Relaxed structures: NaAu3HfTe4

Biaxial strain was applied to NaAu3HfTe4 in the (001) plane. Positive strain is tensile. Indices refer to the conventional cell of the ordered crystal (P-43m). The atoms and the rest of the lattice relaxed, so that the only stress is the imposed one.

NaAu3HfTe4 (P-43m), relaxed in HSE06 (VASP):
{"group": "P-43m", "cell": {"a": 6.551}, "sites": [["Au", "3c", 0, 0.5, 0.5], ["Hf", "1b", 0.5, 0.5, 0.5], ["Na", "1a", 0, 0, 0], ["Te", "4e", 0.2606, 0.2606, 0.2606]]}

NaAu3HfTe4 (P-43m), +1.2% biaxial strain in the (001) plane, relaxed in HSE06 (VASP):
{"group": "P-42m", "cell": {"a": 6.629, "c": 6.466}, "sites": [["Au", "1d", 0.5, 0.5, 0], ["Au", "2f", 0, 0.5, 0.5], ["Hf", "1b", 0.5, 0.5, 0.5], ["Na", "1a", 0, 0, 0], ["Te", "4n", 0.2616, 0.2616, 0.2607]]}

NaAu3HfTe4 (P-43m), +1.2% biaxial strain in the (001) plane, relaxed in PBEsol (VASP):
{"group": "P-42m", "cell": {"a": 6.55, "c": 6.381}, "sites": [["Au", "1d", 0.5, 0.5, 0], ["Au", "2f", 0, 0.5, 0.5], ["Hf", "1b", 0.5, 0.5, 0.5], ["Na", "1a", 0, 0, 0], ["Te", "4n", 0.2592, 0.2592, 0.2585]]}

NaAu3HfTe4 (P-43m), +1.2% biaxial strain in the (001) plane, relaxed in r2SCAN (VASP):
{"group": "P-42m", "cell": {"a": 6.613, "c": 6.443}, "sites": [["Au", "1d", 0.5, 0.5, 0], ["Au", "2f", 0, 0.5, 0.5], ["Hf", "1b", 0.5, 0.5, 0.5], ["Na", "1a", 0, 0, 0], ["Te", "4n", 0.2601, 0.2601, 0.2593]]}

NaAu3HfTe4 (P-43m), +2.4% biaxial strain in the (001) plane, relaxed in HSE06 (VASP):
{"group": "P-42m", "cell": {"a": 6.708, "c": 6.387}, "sites": [["Au", "1d", 0.5, 0.5, 0], ["Au", "2f", 0, 0.5, 0.5], ["Hf", "1b", 0.5, 0.5, 0.5], ["Na", "1a", 0, 0, 0], ["Te", "4n", 0.2625, 0.2625, 0.2608]]}

NaAu3HfTe4 (P-43m), +2.4% biaxial strain in the (001) plane, relaxed in PBEsol (VASP):
{"group": "P-42m", "cell": {"a": 6.627, "c": 6.295}, "sites": [["Au", "1d", 0.5, 0.5, 0], ["Au", "2f", 0, 0.5, 0.5], ["Hf", "1b", 0.5, 0.5, 0.5], ["Na", "1a", 0, 0, 0], ["Te", "4n", 0.2601, 0.2601, 0.2586]]}

NaAu3HfTe4 (P-43m), +2.4% biaxial strain in the (001) plane, relaxed in r2SCAN (VASP):
{"group": "P-42m", "cell": {"a": 6.691, "c": 6.358}, "sites": [["Au", "1d", 0.5, 0.5, 0], ["Au", "2f", 0, 0.5, 0.5], ["Hf", "1b", 0.5, 0.5, 0.5], ["Na", "1a", 0, 0, 0], ["Te", "4n", 0.2609, 0.2609, 0.2595]]}

NaAu3HfTe4 (P-43m), +3.6% biaxial strain in the (001) plane, relaxed in HSE06 (VASP):
{"group": "P-42m", "cell": {"a": 6.787, "c": 6.312}, "sites": [["Au", "1d", 0.5, 0.5, 0], ["Au", "2f", 0, 0.5, 0.5], ["Hf", "1b", 0.5, 0.5, 0.5], ["Na", "1a", 0, 0, 0], ["Te", "4n", 0.2635, 0.2635, 0.261]]}

NaAu3HfTe4 (P-43m), +3.6% biaxial strain in the (001) plane, relaxed in PBEsol (VASP):
{"group": "P-42m", "cell": {"a": 6.705, "c": 6.215}, "sites": [["Au", "1d", 0.5, 0.5, 0], ["Au", "2f", 0, 0.5, 0.5], ["Hf", "1b", 0.5, 0.5, 0.5], ["Na", "1a", 0, 0, 0], ["Te", "4n", 0.2609, 0.2609, 0.2589]]}

NaAu3HfTe4 (P-43m), +3.6% biaxial strain in the (001) plane, relaxed in r2SCAN (VASP):
{"group": "P-42m", "cell": {"a": 6.77, "c": 6.274}, "sites": [["Au", "1d", 0.5, 0.5, 0], ["Au", "2f", 0, 0.5, 0.5], ["Hf", "1b", 0.5, 0.5, 0.5], ["Na", "1a", 0, 0, 0], ["Te", "4n", 0.2618, 0.2618, 0.2597]]}

NaAu3HfTe4 (P-43m), +3.6% biaxial strain in the (001) plane, other dimensions held, relaxed in HSE06 (VASP):
{"group": "P-42m", "cell": {"a": 6.787, "c": 6.551}, "sites": [["Au", "1d", 0.5, 0.5, 0], ["Au", "2f", 0, 0.5, 0.5], ["Hf", "1b", 0.5, 0.5, 0.5], ["Na", "1a", 0, 0, 0], ["Te", "4n", 0.2656, 0.2656, 0.2642]]}

NaAu3HfTe4 (P-43m), +3.6% biaxial strain in the (001) plane, other dimensions held, relaxed in PBEsol (VASP):
{"group": "P-42m", "cell": {"a": 6.705, "c": 6.472}, "sites": [["Au", "1d", 0.5, 0.5, 0], ["Au", "2f", 0, 0.5, 0.5], ["Hf", "1b", 0.5, 0.5, 0.5], ["Na", "1a", 0, 0, 0], ["Te", "4n", 0.2633, 0.2633, 0.2621]]}

NaAu3HfTe4 (P-43m), +3.6% biaxial strain in the (001) plane, other dimensions held, relaxed in r2SCAN (VASP):
{"group": "P-42m", "cell": {"a": 6.77, "c": 6.534}, "sites": [["Au", "1d", 0.5, 0.5, 0], ["Au", "2f", 0, 0.5, 0.5], ["Hf", "1b", 0.5, 0.5, 0.5], ["Na", "1a", 0, 0, 0], ["Te", "4n", 0.2641, 0.2641, 0.263]]}
